Relaxed structures: CuNbO3

A uniaxial stress strained CuNbO3 along [1-100]. Positive strain is tensile. The atoms and the rest of the lattice relaxed, so that the only stress is the imposed one.

CuNbO3 (R-3c), unstable to distortion according to a learned potential, relaxed in LDA (VASP):
{"group": "R-3c", "cell": {"a": 5.104, "c": 14.177}, "sites": [["Cu", "6a", 0, 0, 0.25], ["Nb", "6b", 0, 0, 0], ["O", "18e", 0, 0.3771, 0.25]]}

CuNbO3 (R-3c), -1.2% uniaxial strain along [1-100], relaxed in LDA (VASP):
{"group": "C2/c", "cell": {"a": 8.735, "b": 5.153, "c": 5.506, "beta": 120.75}, "sites": [["Cu", "4e", 0, 0.2397, 0.75], ["Nb", "4d", 0.25, 0.25, 0.5], ["O", "4e", 0, 0.132, 0.25], ["O", "8f", 0.1884, 0.4376, 0.754]]}

CuNbO3 (R-3c), -2.4% uniaxial strain along [1-100], relaxed in LDA (VASP):
{"group": "C2/c", "cell": {"a": 8.63, "b": 5.191, "c": 5.462, "beta": 119.75}, "sites": [["Cu", "4e", 0, 0.2334, 0.75], ["Nb", "4d", 0.25, 0.25, 0.5], ["O", "4e", 0, 0.1343, 0.25], ["O", "8f", 0.1881, 0.4377, 0.7566]]}

CuNbO3 (R-3c), -3.6% uniaxial strain along [1-100], relaxed in LDA (VASP):
{"group": "C2/c", "cell": {"a": 8.525, "b": 5.226, "c": 5.425, "beta": 118.83}, "sites": [["Cu", "4e", 0, 0.2287, 0.75], ["Nb", "4d", 0.25, 0.25, 0.5], ["O", "4e", 0, 0.1356, 0.25], ["O", "8f", 0.1878, 0.4382, 0.7585]]}

CuNbO3 (R-3c), -3.6% uniaxial strain along [1-100], other dimensions held, relaxed in LDA (VASP):
{"group": "C2/c", "cell": {"a": 8.523, "b": 5.105, "c": 5.514, "beta": 121.02}, "sites": [["Cu", "4e", 0, 0.2456, 0.75], ["Nb", "4d", 0.25, 0.25, 0.5], ["O", "4e", 0, 0.1229, 0.25], ["O", "8f", 0.1867, 0.4437, 0.7475]]}
